Relaxed structures: Sc3RhPd2Ga3

In Sc3RhPd2Ga3, every Sc atom was replaced by Y or La. Each began in the structure of Sc3RhPd2Ga3, and the atoms and the lattice relaxed within its symmetry.

Sc3RhPd2Ga3 (P-62m), relaxed in PBEsol (VASP):
{"group": "P-62m", "cell": {"a": 7.299, "c": 3.226}, "sites": [["Ga", "3g", 0, 0.278, 0.5], ["Pd", "2d", "1/3", "2/3", 0.5], ["Rh", "1a", 0, 0, 0], ["Sc", "3f", 0, 0.6145, 0]]}

Y3RhPd2Ga3 (P-62m), relaxed in PBEsol (VASP):
{"group": "P-62m", "cell": {"a": 7.196, "c": 3.791}, "sites": [["Ga", "3g", 0, 0.2474, 0.5], ["Pd", "2d", "1/3", "2/3", 0.5], ["Rh", "1a", 0, 0, 0], ["Y", "3f", 0, 0.5942, 0]]}

La3RhPd2Ga3 (P-62m), relaxed in PBEsol (VASP):
{"group": "P-62m", "cell": {"a": 7.113, "c": 4.236}, "sites": [["Ga", "3g", 0, 0.2277, 0.5], ["La", "3f", 0, 0.5866, 0], ["Pd", "2d", "1/3", "2/3", 0.5], ["Rh", "1a", 0, 0, 0]]}

Y3RhPd2Ga3 (P-62m), held on the lattice of Sc3RhPd2Ga3, relaxed in r2SCAN (our DFT code):
{"group": "P-62m", "cell": {"a": 7.326, "c": 3.273}, "sites": [["Ga", "3g", 0, 0.2693, 0.5], ["Pd", "2d", "1/3", "2/3", 0.5], ["Rh", "1a", 0, 0, 0], ["Y", "3f", 0, 0.6085, 0]]}

Y3RhPd2Ga3 (P-62m), held on the lattice of Sc3RhPd2Ga3, relaxed in PBEsol (VASP):
{"group": "P-62m", "cell": {"a": 7.299, "c": 3.226}, "sites": [["Ga", "3g", 0, 0.272, 0.5], ["Pd", "2d", "1/3", "2/3", 0.5], ["Rh", "1a", 0, 0, 0], ["Y", "3f", 0, 0.6104, 0]]}
